Relaxed structures: TaGa2Al

Films of TaGa2Al with (100) faces were cut to different thicknesses. Each has the bulk's composition, and bare surfaces. Indices refer to the conventional cell of the ordered crystal (I4/mmm). On the tetragonal axes of the simpler crystal in which Al and Ta aren't told apart, (100) is of the type {110}. The in-plane lattice was held at the bulk's, and all atoms relaxed.

TaGa2Al (I4/mmm), relaxed in PBEsol:
{"group": "I4/mmm", "cell": {"a": 3.799, "c": 8.5}, "sites": [["Al", "2b", 0, 0, 0.5], ["Ga", "4d", 0, 0.5, 0.25], ["Ta", "2a", 0, 0, 0]]}

TaGa2Al (I4/mmm), relaxed in r2SCAN+SOC:
{"group": "I4/mmm", "cell": {"a": 3.808, "c": 8.526}, "sites": [["Al", "2b", 0, 0, 0.5], ["Ga", "4d", 0, 0.5, 0.25], ["Ta", "2a", 0, 0, 0]]}

The (100) surface of TaGa2Al (I4/mmm), 3.8 Å film, relaxed in r2SCAN:
8
Lattice="8.5297 0 0 0 3.8083 0 0 0 14.8995" pbc="T T F"
Al 0 1.904 6.449
Ga 2.2 0 6.492
Ga 6.33 0 6.492
Ta 4.265 1.904 6.625
Ta 0 0 8.274
Ga 2.065 1.904 8.407
Ga 6.464 1.904 8.407
Al 4.265 0 8.45

The (100) surface of TaGa2Al (I4/mmm), 3.8 Å film, relaxed in PBEsol:
8
Lattice="8.4993 0 0 0 3.7996 0 0 0 14.8995" pbc="T T F"
Al 0 1.9 6.402
Ga 2.215 0 6.495
Ga 6.284 0 6.495
Ta 4.25 1.9 6.667
Ta 0 0 8.232
Ga 2.035 1.9 8.405
Ga 6.465 1.9 8.405
Al 4.25 0 8.497

The (100) surface of TaGa2Al (I4/mmm), 7.6 Å film, relaxed in r2SCAN:
16
Lattice="8.5297 0 0 0 3.8083 0 0 0 18.6985" pbc="T T F"
Ga 2.213 0 6.45
Ga 6.316 0 6.45
Al 0 1.904 6.371
Ta 4.265 1.904 6.651
Ta 0 0 8.314
Ga 2.113 1.904 8.351
Ga 6.417 1.904 8.351
Al 4.265 0 8.499
Al 0 1.904 10.2
Ga 2.152 0 10.347
Ga 6.378 0 10.347
Ta 4.265 1.904 10.384
Ta 0 0 12.047
Ga 2.051 1.904 12.249
Ga 6.478 1.904 12.249
Al 4.265 0 12.327

The (100) surface of TaGa2Al (I4/mmm), 7.6 Å film, relaxed in PBEsol:
16
Lattice="8.4993 0 0 0 3.7996 0 0 0 18.6985" pbc="T T F"
Ga 2.21 0 6.45
Ga 6.289 0 6.45
Al 0 1.9 6.363
Ta 4.25 1.9 6.664
Ta 0 0 8.316
Ga 2.102 1.9 8.356
Ga 6.397 1.9 8.356
Al 4.25 0 8.503
Al 0 1.9 10.196
Ga 2.148 0 10.343
Ga 6.351 0 10.343
Ta 4.25 1.9 10.382
Ta 0 0 12.034
Ga 2.039 1.9 12.249
Ga 6.46 1.9 12.249
Al 4.25 0 12.335

The (100) surface of TaGa2Al (I4/mmm), 11.4 Å film, relaxed in r2SCAN:
24
Lattice="8.5297 0 0 0 3.8083 0 0 0 22.4974" pbc="T T F"
Ga 2.215 0 6.433
Ga 6.315 0 6.433
Al 0 1.904 6.389
Ta 4.265 1.904 6.643
Ga 2.114 1.904 8.329
Ga 6.416 1.904 8.329
Ta 0 0 8.353
Al 4.265 0 8.469
Al 0 1.904 10.235
Ga 2.138 0 10.291
Ga 6.391 0 10.291
Ta 4.265 1.904 10.359
Ta 0 0 12.139
Ga 2.126 1.904 12.206
Ga 6.403 1.904 12.206
Al 4.265 0 12.262
Al 0 1.904 14.029
Ta 4.265 1.904 14.145
Ga 2.151 0 14.168
Ga 6.379 0 14.168
Ta 0 0 15.854
Al 4.265 0 16.108
Ga 2.05 1.904 16.065
Ga 6.48 1.904 16.065

The (100) surface of TaGa2Al (I4/mmm), 11.4 Å film, relaxed in PBEsol:
24
Lattice="8.4993 0 0 0 3.7996 0 0 0 22.4974" pbc="T T F"
Ga 2.211 0 6.438
Ga 6.288 0 6.438
Al 0 1.9 6.387
Ta 4.25 1.9 6.661
Ga 2.102 1.9 8.336
Ga 6.397 1.9 8.336
Ta 0 0 8.357
Al 4.25 0 8.477
Al 0 1.9 10.237
Ga 2.129 0 10.292
Ga 6.37 0 10.292
Ta 4.25 1.9 10.359
Ta 0 0 12.138
Ga 2.12 1.9 12.205
Ga 6.379 1.9 12.205
Al 4.25 0 12.26
Al 0 1.9 14.02
Ta 4.25 1.9 14.141
Ga 2.148 0 14.162
Ga 6.352 0 14.162
Ta 0 0 15.836
Al 4.25 0 16.111
Ga 2.039 1.9 16.06
Ga 6.461 1.9 16.06

The (100) surface of TaGa2Al (I4/mmm), 15.2 Å film, relaxed in r2SCAN:
32
Lattice="8.5297 0 0 0 3.8083 0 0 0 26.2964" pbc="T T F"
Ga 2.215 0 6.423
Ga 6.314 0 6.423
Al 0 1.904 6.392
Ta 4.265 1.904 6.635
Ga 2.111 1.904 8.317
Ga 6.419 1.904 8.317
Ta 0 0 8.36
Al 4.265 0 8.455
Ga 2.138 0 10.269
Ga 6.392 0 10.269
Al 0 1.904 10.25
Ta 4.265 1.904 10.344
Ta 0 0 12.17
Al 4.265 0 12.234
Ga 2.135 1.904 12.184
Ga 6.395 1.904 12.184
Ga 2.13 0 14.112
Ga 6.399 0 14.112
Al 0 1.904 14.062
Ta 4.265 1.904 14.126
Ta 0 0 15.953
Al 4.265 0 16.046
Ga 2.127 1.904 16.027
Ga 6.403 1.904 16.027
Al 0 1.904 17.841
Ta 4.265 1.904 17.936
Ga 2.154 0 17.98
Ga 6.376 0 17.98
Ta 0 0 19.662
Al 4.265 0 19.905
Ga 2.05 1.904 19.873
Ga 6.48 1.904 19.873

The (100) surface of TaGa2Al (I4/mmm), 15.2 Å film, relaxed in PBEsol:
32
Lattice="8.4993 0 0 0 3.7996 0 0 0 26.2964" pbc="T T F"
Ga 2.211 0 6.431
Ga 6.288 0 6.431
Al 0 1.9 6.392
Ta 4.25 1.9 6.658
Ga 2.099 1.9 8.326
Ga 6.401 1.9 8.326
Ta 0 0 8.369
Al 4.25 0 8.468
Ga 2.129 0 10.274
Ga 6.37 0 10.274
Al 0 1.9 10.256
Ta 4.25 1.9 10.349
Ta 0 0 12.173
Al 4.25 0 12.235
Ga 2.127 1.9 12.186
Ga 6.373 1.9 12.186
Ga 2.123 0 14.11
Ga 6.376 0 14.11
Al 0 1.9 14.061
Ta 4.25 1.9 14.123
Ta 0 0 15.947
Al 4.25 0 16.04
Ga 2.121 1.9 16.023
Ga 6.379 1.9 16.023
Al 0 1.9 17.829
Ta 4.25 1.9 17.928
Ga 2.151 0 17.971
Ga 6.348 0 17.971
Ta 0 0 19.638
Al 4.25 0 19.905
Ga 2.038 1.9 19.866
Ga 6.461 1.9 19.866

The (100) surface of TaGa2Al (I4/mmm), 15.2 Å film, relaxed in r2SCAN+SOC:
32
Lattice="8.5258 0 0 0 3.8083 0 0 0 26.2964" pbc="T T F"
Ga 2.21 0 6.417
Ga 6.315 0 6.417
Al 0 1.904 6.386
Ta 4.263 1.904 6.633
Ga 2.109 1.904 8.315
Ga 6.417 1.904 8.315
Ta 0 0 8.362
Al 4.263 0 8.452
Ga 2.137 0 10.269
Ga 6.389 0 10.269
Al 0 1.904 10.251
Ta 4.263 1.904 10.344
Ta 0 0 12.171
Al 4.263 0 12.233
Ga 2.133 1.904 12.184
Ga 6.393 1.904 12.184
Ga 2.13 0 14.112
Ga 6.396 0 14.112
Al 0 1.904 14.064
Ta 4.263 1.904 14.126
Ta 0 0 15.952
Al 4.263 0 16.045
Ga 2.126 1.904 16.028
Ga 6.4 1.904 16.028
Al 0 1.904 17.844
Ta 4.263 1.904 17.935
Ga 2.154 0 17.981
Ga 6.372 0 17.981
Ta 0 0 19.664
Al 4.263 0 19.91
Ga 2.053 1.904 19.879
Ga 6.473 1.904 19.879
